Relaxed structures: H2CdO2

Biaxial strain was applied to H2CdO2 in the (0001) plane. Positive strain is tensile. Indices refer to the conventional cell of the ordered crystal (P-3m1). The atoms and the rest of the lattice relaxed, so that the only stress is the imposed one.

H2CdO2 (P-3m1), relaxed in LDA (VASP):
{"group": "P-3m1", "cell": {"a": 3.462, "c": 4.433}, "sites": [["Cd", "1a", 0, 0, 0], ["H", "2d", "1/3", "2/3", 0.4701], ["O", "2d", "1/3", "2/3", 0.2481]]}

H2CdO2 (P-3m1), relaxed in r2SCAN+D3(BJ) (GPAW):
{"group": "P-3m1", "cell": {"a": 3.504, "c": 4.578}, "sites": [["Cd", "1a", 0, 0, 0], ["H", "2d", "1/3", "2/3", 0.4524], ["O", "2d", "1/3", "2/3", 0.2412]]}

H2CdO2 (P-3m1), -0.8% biaxial strain in the (0001) plane, relaxed in LDA (VASP):
{"group": "P-3m1", "cell": {"a": 3.434, "c": 4.467}, "sites": [["Cd", "1a", 0, 0, 0], ["H", "2d", "1/3", "2/3", 0.47], ["O", "2d", "1/3", "2/3", 0.2496]]}

H2CdO2 (P-3m1), -1.6% biaxial strain in the (0001) plane, relaxed in LDA (VASP):
{"group": "P-3m1", "cell": {"a": 3.407, "c": 4.501}, "sites": [["Cd", "1a", 0, 0, 0], ["H", "2d", "1/3", "2/3", 0.4699], ["O", "2d", "1/3", "2/3", 0.2512]]}

H2CdO2 (P-3m1), -2.4% biaxial strain in the (0001) plane, relaxed in LDA (VASP):
{"group": "P-3m1", "cell": {"a": 3.379, "c": 4.535}, "sites": [["Cd", "1a", 0, 0, 0], ["H", "2d", "1/3", "2/3", 0.4698], ["O", "2d", "1/3", "2/3", 0.2527]]}

H2CdO2 (P-3m1), -2.4% biaxial strain in the (0001) plane, relaxed in r2SCAN+D3(BJ) (GPAW):
{"group": "P-3m1", "cell": {"a": 3.42, "c": 4.678}, "sites": [["Cd", "1a", 0, 0, 0], ["H", "2d", "1/3", "2/3", 0.452], ["O", "2d", "1/3", "2/3", 0.2454]]}

H2CdO2 (P-3m1), -2.4% biaxial strain in the (0001) plane, other dimensions held, relaxed in LDA (VASP):
{"group": "P-3m1", "cell": {"a": 3.379, "c": 4.433}, "sites": [["Cd", "1a", 0, 0, 0], ["H", "2d", "1/3", "2/3", 0.4778], ["O", "2d", "1/3", "2/3", 0.2558]]}
